Relaxed structures: Ta5Si3

One point defect at a time was put into Ta5Si3: Si vacancy (9-fold site); Si vacancy (10-fold site); Ta vacancy (11-fold site). The perfect cell has 32 atoms. Its lattice was held, and the atoms relaxed.

Ta5Si3 (Fmmm), relaxed in PBE (VASP):
{"group": "Fmmm", "cell": {"a": 9.273, "b": 9.273, "c": 11.936}, "sites": [["Si", "8f", 0.25, 0.25, 0.25], ["Si", "8g", 0.1301, 0, 0], ["Si", "8h", 0, 0.13, 0.5], ["Ta", "8e", 0.25, 0.25, 0], ["Ta", "16m", 0, 0.1646, 0.1501], ["Ta", "16n", 0.1646, 0, 0.3497]]}

A neutral Si vacancy (9-fold site) in Ta5Si3 (Fmmm), 32-atom cell, relaxed in PBE (VASP):
{"group": "Amm2", "cell": {"a": 9.273, "b": 11.936, "c": 9.273}, "sites": [["Si", "2a", 0, 0, 0.1347], ["Si", "2b", 0.5, 0, 0.6177], ["Si", "2b", 0.5, 0, 0.8789], ["Si", "4c", 0.1292, 0, 0.7478], ["Si", "4c", 0.3676, 0, 0.2505], ["Si", "8f", 0.2481, 0.2498, 0.0009], ["Ta", "4c", 0.2444, 0, 0.4974], ["Ta", "4c", 0.2488, 0, 0.9997], ["Ta", "4d", 0, 0.1467, 0.578], ["Ta", "4d", 0, 0.1487, 0.9147], ["Ta", "4e", 0.5, 0.1498, 0.0846], ["Ta", "4e", 0.5, 0.15, 0.4143], ["Ta", "8f", 0.1629, 0.1504, 0.2523], ["Ta", "8f", 0.3348, 0.1501, 0.7503]]}

A neutral Si vacancy (10-fold site) in Ta5Si3 (Fmmm), 32-atom cell, relaxed in PBE (VASP):
{"group": "C222", "cell": {"a": 9.273, "b": 11.936, "c": 9.273}, "sites": [["Si", "2a", 0, 0, 0], ["Si", "2c", 0, 0.5, 0.5], ["Si", "2d", 0, 0, 0.5], ["Si", "4k", 0.25, 0.25, 0.1174], ["Si", "4k", 0.25, 0.25, 0.377], ["Si", "8l", 0.1202, 0.2497, 0.7517], ["Ta", "4g", 0, 0.2446, 0], ["Ta", "4h", 0, 0.2516, 0.5], ["Ta", "8l", 0.0848, 0.4016, 0.2468], ["Ta", "8l", 0.0848, 0.0996, 0.2501], ["Ta", "8l", 0.2464, 0.4023, 0.9141], ["Ta", "8l", 0.2498, 0.3997, 0.5837]]}

A neutral Ta vacancy (11-fold site) in Ta5Si3 (Fmmm), 32-atom cell, relaxed in PBE (VASP):
31
Lattice="3.2784 3.2784 -5.968 3.2784 3.2784 5.968 6.5568 -6.5568 0" pbc="T T T"
Ta 6.555 0.012 -5.947
Ta 8.787 -1.08 -4.173
Ta 4.405 1.094 -4.189
Si 6.569 0.011 -2.987
Si 3.272 3.219 -2.924
Ta 7.64 -2.169 -1.776
Ta 4.387 -1.109 -1.783
Ta 10.906 -1.07 -1.789
Ta 8.751 1.084 -1.785
Ta 5.495 2.217 -1.783
Si 7.505 -4.227 -0.19
Si 2.398 -0.781 -0.1
Si 4.059 0.88 -0.1
Ta 9.84 -3.247 0.031
Si 5.729 -2.451 0.019
Si 8.983 -0.845 0.029
Ta 6.545 0.002 0.021
Ta 13.083 -0.005 0.031
Si 10.68 0.852 0.029
Si 7.408 2.427 0.006
Si 5.7 4.135 0.049
Ta 7.637 -2.231 1.795
Ta 4.335 -1.057 1.772
Ta 10.903 -1.067 1.84
Ta 2.161 1.117 1.756
Ta 8.751 1.084 1.797
Ta 5.463 2.151 1.779
Si 6.546 -0.012 2.981
Si 3.338 3.285 3.044
Ta 8.725 -1.083 4.192
Ta 4.34 1.062 4.185
